Relaxed structures: SnSi5

Films of SnSi5 with (11-20) faces were cut to different thicknesses. Hydrogen caps every broken bond. The in-plane lattice was held at the bulk's, and all atoms relaxed.

The (11-20) surface of SnSi5 (P3m1), 4.0 Å film, hydrogen-capped, relaxed in r2SCAN (VASP):
24
Lattice="9.7867 0 0 0 6.8854 0 0 0 17.7555" pbc="T T F"
H 8.679 4.773 6.432
H 2.243 0.585 6.685
H 8.652 1.989 6.657
H 5.054 6.3 6.685
H 5.293 2.767 6.762
H 1.974 4.127 6.763
Si 9.126 1.182 7.816
Sn 8.175 5.688 7.795
Si 1.676 1.209 7.917
Si 5.592 5.674 7.928
Si 2.457 3.431 7.992
Si 4.806 3.459 7.993
Si 4.806 0.016 9.763
Si 5.592 2.231 9.828
Si 1.676 4.652 9.839
Si 2.457 6.873 9.764
Si 9.126 4.625 9.94
Sn 8.175 2.245 9.96
H 1.974 0.684 10.993
H 5.293 6.21 10.993
H 5.054 2.857 11.07
H 2.243 4.028 11.07
H 8.652 5.432 11.099
H 8.679 1.331 11.324

The (11-20) surface of SnSi5 (P3m1), 6.0 Å film, hydrogen-capped, relaxed in r2SCAN (VASP):
30
Lattice="9.7867 0 0 0 6.8854 0 0 0 19.7399" pbc="T T F"
H 8.568 4.753 6.376
H 8.764 2.003 6.57
H 2.328 0.547 6.763
H 5.304 2.814 6.76
H 1.968 4.08 6.758
H 4.97 6.332 6.762
Si 9.163 1.17 7.74
Sn 8.135 5.714 7.736
Si 1.708 1.179 7.965
Si 2.458 3.422 8.007
Si 4.807 3.463 8.01
Si 5.554 5.703 7.983
Si 4.808 0.016 9.87
Si 5.599 2.26 9.87
Sn 8.201 2.25 9.87
Si 1.659 4.623 9.87
Si 9.101 4.644 9.87
Si 2.439 6.875 9.87
Si 2.458 3.422 11.733
Si 4.807 3.463 11.73
Si 1.708 1.179 11.775
Si 5.554 5.703 11.757
Si 9.163 1.17 12
Sn 8.135 5.714 12.004
H 2.328 0.547 12.977
H 5.304 2.814 12.98
H 1.968 4.08 12.982
H 4.97 6.332 12.978
H 8.764 2.003 13.17
H 8.568 4.753 13.364

The (11-20) surface of SnSi5 (P3m1), 7.9 Å film, hydrogen-capped, relaxed in r2SCAN (VASP):
36
Lattice="9.7867 0 0 0 6.8854 0 0 0 21.7244" pbc="T T F"
H 8.51 4.763 6.302
H 8.818 2.004 6.515
H 2.353 0.539 6.793
H 5.329 2.807 6.801
H 1.951 4.08 6.792
H 4.945 6.334 6.79
Si 9.171 1.167 7.697
Sn 8.13 5.72 7.681
Si 1.714 1.17 7.986
Si 2.463 3.415 8.028
Si 4.806 3.468 8.035
Si 5.551 5.71 8.003
Sn 8.176 2.262 9.807
Si 9.117 4.63 9.794
Si 4.811 0.011 9.906
Si 5.577 2.275 9.909
Si 1.673 4.608 9.898
Si 2.437 6.876 9.906
Si 1.673 1.165 11.826
Si 2.437 3.434 11.818
Si 4.811 3.454 11.818
Si 5.577 5.717 11.816
Si 9.117 1.187 11.93
Sn 8.176 5.705 11.918
Si 4.806 0.025 13.69
Si 5.551 2.267 13.721
Si 1.714 4.613 13.738
Si 2.463 6.858 13.696
Sn 8.13 2.278 14.044
Si 9.171 4.61 14.027
H 1.951 0.638 14.932
H 4.945 2.891 14.935
H 2.353 3.982 14.932
H 5.329 6.25 14.924
H 8.818 5.447 15.209
H 8.51 1.32 15.422
